Relaxed structures: Lu2Bi2AsCl

In Lu2Bi2AsCl, every Lu atom was replaced by Sc or Er. Each began in the structure of Lu2Bi2AsCl, and the atoms and the lattice relaxed within its symmetry.

Lu2Bi2AsCl (P3m1), unstable to distortion according to a learned potential, relaxed in r2SCAN+D3(BJ) (our DFT code):
{"group": "P3m1", "cell": {"a": 3.858, "c": 26.185}, "sites": [["As", "1a", 0, 0, 0.3789], ["As", "1b", "1/3", "2/3", 0.7756], ["Bi", "1a", 0, 0, 0.123], ["Bi", "1b", "1/3", "2/3", 0.037], ["Bi", "1b", "1/3", "2/3", 0.3126], ["Bi", "1b", "1/3", "2/3", 0.5294], ["Cl", "1a", 0, 0, 0.6556], ["Cl", "1c", "2/3", "1/3", 0.2397], ["Lu", "1a", 0, 0, 0.841], ["Lu", "1c", "2/3", "1/3", 0.4471], ["Lu", "1c", "2/3", "1/3", 0.7162], ["Lu", "1c", "2/3", "1/3", 0.9439]]}

Lu2Bi2AsCl (P3m1), unstable to distortion according to a learned potential, relaxed in PBE+D3(BJ) (VASP):
{"group": "P3m1", "cell": {"a": 3.796, "c": 26.423}, "sites": [["As", "1a", 0, 0, 0.379], ["As", "1b", "1/3", "2/3", 0.7751], ["Bi", "1a", 0, 0, 0.1284], ["Bi", "1b", "1/3", "2/3", 0.038], ["Bi", "1b", "1/3", "2/3", 0.3115], ["Bi", "1b", "1/3", "2/3", 0.5314], ["Cl", "1a", 0, 0, 0.653], ["Cl", "1c", "2/3", "1/3", 0.2369], ["Lu", "1a", 0, 0, 0.8415], ["Lu", "1c", "2/3", "1/3", 0.4474], ["Lu", "1c", "2/3", "1/3", 0.7148], ["Lu", "1c", "2/3", "1/3", 0.9431]]}

Lu2Bi2AsCl (P3m1), unstable to distortion according to a learned potential, relaxed in r2SCAN+rVV10 (our DFT code):
{"group": "P3m1", "cell": {"a": 3.862, "c": 26.193}, "sites": [["As", "1a", 0, 0, 0.379], ["As", "1b", "1/3", "2/3", 0.7755], ["Bi", "1a", 0, 0, 0.123], ["Bi", "1b", "1/3", "2/3", 0.037], ["Bi", "1b", "1/3", "2/3", 0.3126], ["Bi", "1b", "1/3", "2/3", 0.5295], ["Cl", "1a", 0, 0, 0.6556], ["Cl", "1c", "2/3", "1/3", 0.2397], ["Lu", "1a", 0, 0, 0.8408], ["Lu", "1c", "2/3", "1/3", 0.4471], ["Lu", "1c", "2/3", "1/3", 0.7162], ["Lu", "1c", "2/3", "1/3", 0.944]]}

Sc2Bi2AsCl (P3m1), unstable to distortion according to a learned potential, relaxed in r2SCAN+D3(BJ) (our DFT code):
{"group": "P3m1", "cell": {"a": 3.744, "c": 25.873}, "sites": [["As", "1a", 0, 0, 0.3841], ["As", "1b", "1/3", "2/3", 0.7782], ["Bi", "1a", 0, 0, 0.1204], ["Bi", "1b", "1/3", "2/3", 0.0274], ["Bi", "1b", "1/3", "2/3", 0.3146], ["Bi", "1b", "1/3", "2/3", 0.5317], ["Cl", "1a", 0, 0, 0.661], ["Cl", "1c", "2/3", "1/3", 0.2379], ["Sc", "1a", 0, 0, 0.8389], ["Sc", "1c", "2/3", "1/3", 0.4491], ["Sc", "1c", "2/3", "1/3", 0.7197], ["Sc", "1c", "2/3", "1/3", 0.9371]]}

Sc2Bi2AsCl (P3m1), unstable to distortion according to a learned potential, relaxed in PBE+D3(BJ) (VASP):
{"group": "P3m1", "cell": {"a": 3.633, "c": 26.425}, "sites": [["As", "1a", 0, 0, 0.3863], ["As", "1b", "1/3", "2/3", 0.7792], ["Bi", "1a", 0, 0, 0.1257], ["Bi", "1b", "1/3", "2/3", 0.0272], ["Bi", "1b", "1/3", "2/3", 0.3105], ["Bi", "1b", "1/3", "2/3", 0.536], ["Cl", "1a", 0, 0, 0.6608], ["Cl", "1c", "2/3", "1/3", 0.2276], ["Sc", "1a", 0, 0, 0.841], ["Sc", "1c", "2/3", "1/3", 0.4491], ["Sc", "1c", "2/3", "1/3", 0.7199], ["Sc", "1c", "2/3", "1/3", 0.9366]]}

Sc2Bi2AsCl (P3m1), unstable to distortion according to a learned potential, relaxed in r2SCAN+rVV10 (our DFT code):
{"group": "P3m1", "cell": {"a": 3.751, "c": 25.926}, "sites": [["As", "1a", 0, 0, 0.384], ["As", "1b", "1/3", "2/3", 0.7781], ["Bi", "1a", 0, 0, 0.1206], ["Bi", "1b", "1/3", "2/3", 0.0278], ["Bi", "1b", "1/3", "2/3", 0.3144], ["Bi", "1b", "1/3", "2/3", 0.5315], ["Cl", "1a", 0, 0, 0.661], ["Cl", "1c", "2/3", "1/3", 0.2378], ["Sc", "1a", 0, 0, 0.8388], ["Sc", "1c", "2/3", "1/3", 0.4488], ["Sc", "1c", "2/3", "1/3", 0.7196], ["Sc", "1c", "2/3", "1/3", 0.9375]]}

Sc2Bi2AsCl (P3m1), held on the lattice of Lu2Bi2AsCl, relaxed in r2SCAN+D3(BJ) (our DFT code):
{"group": "P3m1", "cell": {"a": 3.858, "c": 26.187}, "sites": [["As", "1a", 0, 0, 0.3806], ["As", "1b", "1/3", "2/3", 0.7827], ["Bi", "1a", 0, 0, 0.1131], ["Bi", "1b", "1/3", "2/3", 0.026], ["Bi", "1b", "1/3", "2/3", 0.314], ["Bi", "1b", "1/3", "2/3", 0.5238], ["Cl", "1a", 0, 0, 0.669], ["Cl", "1c", "2/3", "1/3", 0.2411], ["Sc", "1a", 0, 0, 0.8408], ["Sc", "1c", "2/3", "1/3", 0.4441], ["Sc", "1c", "2/3", "1/3", 0.7259], ["Sc", "1c", "2/3", "1/3", 0.9388]]}

Sc2Bi2AsCl (P3m1), held on the lattice of Lu2Bi2AsCl, relaxed in PBE+D3(BJ) (VASP):
{"group": "P3m1", "cell": {"a": 3.797, "c": 26.407}, "sites": [["As", "1a", 0, 0, 0.3804], ["As", "1b", "1/3", "2/3", 0.7833], ["Bi", "1a", 0, 0, 0.1184], ["Bi", "1b", "1/3", "2/3", 0.0263], ["Bi", "1b", "1/3", "2/3", 0.3122], ["Bi", "1b", "1/3", "2/3", 0.5249], ["Cl", "1a", 0, 0, 0.6685], ["Cl", "1c", "2/3", "1/3", 0.2377], ["Sc", "1a", 0, 0, 0.842], ["Sc", "1c", "2/3", "1/3", 0.4433], ["Sc", "1c", "2/3", "1/3", 0.7259], ["Sc", "1c", "2/3", "1/3", 0.9371]]}

Sc2Bi2AsCl (P3m1), held on the lattice of Lu2Bi2AsCl, relaxed in r2SCAN+rVV10 (our DFT code):
{"group": "P3m1", "cell": {"a": 3.863, "c": 26.193}, "sites": [["As", "1a", 0, 0, 0.3807], ["As", "1b", "1/3", "2/3", 0.7822], ["Bi", "1a", 0, 0, 0.1136], ["Bi", "1b", "1/3", "2/3", 0.0265], ["Bi", "1b", "1/3", "2/3", 0.314], ["Bi", "1b", "1/3", "2/3", 0.5241], ["Cl", "1a", 0, 0, 0.6685], ["Cl", "1c", "2/3", "1/3", 0.2411], ["Sc", "1a", 0, 0, 0.8405], ["Sc", "1c", "2/3", "1/3", 0.4442], ["Sc", "1c", "2/3", "1/3", 0.7254], ["Sc", "1c", "2/3", "1/3", 0.9391]]}
